Crystal record: Ge3S2Se4 (P3m1)

This crystal was derived from Sn3S2Se4 (P3m1; itself made from SnSe2 by substitution) by replacing Sn by Ge.

How was it computed?
Our DFT code relaxed the cell in rVV10, with our DFT code's soft PAW datasets, plane waves to 420 eV, Gaussian smearing of 0.1 eV. That geometry also served for MVS (VASP). A copy was also relaxed with r2SCAN+rVV10 (our DFT code).

Computing times, on virtual CPUs of a shared AMD EPYC server
Method | k-points | One run
rVV10 (our DFT code) | 9×9×2 | 40 s on 1 CPU
r2SCAN+rVV10 (our DFT code) | 9×9×2 | 44 s on 1 CPU
MVS (VASP) | 9×9×2 | not given
One run is the wall time to compute the 9-atom cell from scratch, at fixed geometry with those k-points, plus any analysis of its bands, orbitals and charges, which differs between methods.

The formation energy's elemental references include the S8 molecule. MVS is the meta-GGA “made very simple”, a forerunner of SCAN. The geometry comes from the rVV10 functional, which tends to make lattice constants too large, by up to about 3%.

Where are the atoms?
data_Ge3S2Se4
_symmetry_space_group_name_H-M 'P3m1'
_symmetry_Int_Tables_number 156
_cell_length_a 3.62
_cell_length_b 3.62
_cell_length_c 17.983
_cell_angle_alpha 90
_cell_angle_beta 90
_cell_angle_gamma 120
loop_
_atom_site_label
_atom_site_fract_x
_atom_site_fract_y
_atom_site_fract_z
S1 0 0 0.2483
S2 0 0 0.9206
Se1 0.6667 0.3333 0.084
Se2 0 0 0.5831
Se3 0.6667 0.3333 0.4119
Se4 0.6667 0.3333 0.7572
Ge1 0.3333 0.6667 0.9986
Ge2 0.3333 0.6667 0.3258
Ge3 0.3333 0.6667 0.6705

What does the calculation predict?
Property | Method and value
Band gap (eV) | rVV10 gives 0.00, MVS gives 0.33
Formation energy (eV/atom) | rVV10 gives −0.134, r2SCAN+rVV10 gives −0.218
Volume per atom (Å³) | rVV10 gives 22.67, r2SCAN+rVV10 gives 21.90
Bulk modulus (GPa) | rVV10 gives 38, r2SCAN+rVV10 gives 39

It has no band gap in rVV10, and the states at the Fermi level are mainly Se p.

What is known of its stability?
At 0 K, rVV10 finds no imaginary vibration at the zone centre.